Relaxed structures: ZnSe2

A uniaxial stress strained ZnSe2 along [110]. Positive strain is tensile. The atoms and the rest of the lattice relaxed, so that the only stress is the imposed one.

ZnSe2 (Pa-3), -1% uniaxial strain along [110], relaxed in PBEsol (VASP):
{"group": "P2_1/c", "cell": {"a": 6.214, "b": 6.275, "c": 6.214, "beta": 90.63}, "sites": [["Se", "4e", 0.1097, 0.6104, 0.8906], ["Se", "4e", 0.389, 0.1096, 0.8891], ["Zn", "2a", 0, 0, 0], ["Zn", "2d", 0.5, 0, 0.5]]}

ZnSe2 (Pa-3), -2% uniaxial strain along [110], relaxed in PBEsol (VASP):
{"group": "P2_1/c", "cell": {"a": 6.186, "b": 6.309, "c": 6.186, "beta": 91.25}, "sites": [["Se", "4e", 0.1092, 0.1108, 0.3912], ["Se", "4e", 0.388, 0.6092, 0.3884], ["Zn", "2a", 0, 0, 0], ["Zn", "2d", 0.5, 0, 0.5]]}

ZnSe2 (Pa-3), -3% uniaxial strain along [110], relaxed in PBEsol (VASP):
{"group": "P2_1/c", "cell": {"a": 6.159, "b": 6.341, "c": 6.158, "beta": 91.9}, "sites": [["Se", "4e", 0.1088, 0.6113, 0.892], ["Se", "4e", 0.3871, 0.1088, 0.8877], ["Zn", "2a", 0, 0, 0], ["Zn", "2d", 0.5, 0, 0.5]]}

ZnSe2 (Pa-3), -3% uniaxial strain along [110], other dimensions held, relaxed in PBEsol (VASP):
{"group": "P2_1/c", "cell": {"a": 6.15, "b": 6.243, "c": 6.15, "beta": 91.74}, "sites": [["Se", "4e", 0.1091, 0.6119, 0.8914], ["Se", "4e", 0.387, 0.1096, 0.8873], ["Zn", "2a", 0, 0, 0], ["Zn", "2d", 0.5, 0, 0.5]]}
